Relaxed structures: CdSe

Films of CdSe with (110) faces were cut to different thicknesses. Each has the bulk's composition, and bare surfaces. The in-plane lattice was held at the bulk's, and all atoms relaxed.

The (110) surface of CdSe (F-43m), 4.3 Å film, relaxed in PBEsol (VASP):
4
Lattice="6.0902 0 0 0 4.3064 0 0 0 15.1548" pbc="T T F"
Se 4.342 0 6.274
Cd 3.27 2.153 7.244
Cd 0.225 0 7.911
Se 1.297 2.153 8.881

The (110) surface of CdSe (F-43m), 6.5 Å film, relaxed in PBEsol (VASP):
6
Lattice="6.0902 0 0 0 4.3064 0 0 0 17.3096" pbc="T T F"
Se 4.562 0 6.33
Cd 3.285 2.153 6.939
Cd 5.824 0 8.655
Se 1.32 2.153 8.655
Cd 3.285 2.153 10.37
Se 4.562 0 10.98

The (110) surface of CdSe (F-43m), 8.6 Å film, relaxed in PBEsol (VASP):
8
Lattice="6.0902 0 0 0 4.3064 0 0 0 19.4645" pbc="T T F"
Se 4.529 0 6.28
Cd 3.347 2.153 7.08
Cd 5.961 0 8.458
Se 1.389 2.153 8.773
Se 4.434 0 10.691
Cd 2.916 2.153 11.007
Cd 0.302 0 12.384
Se 1.484 2.153 13.184
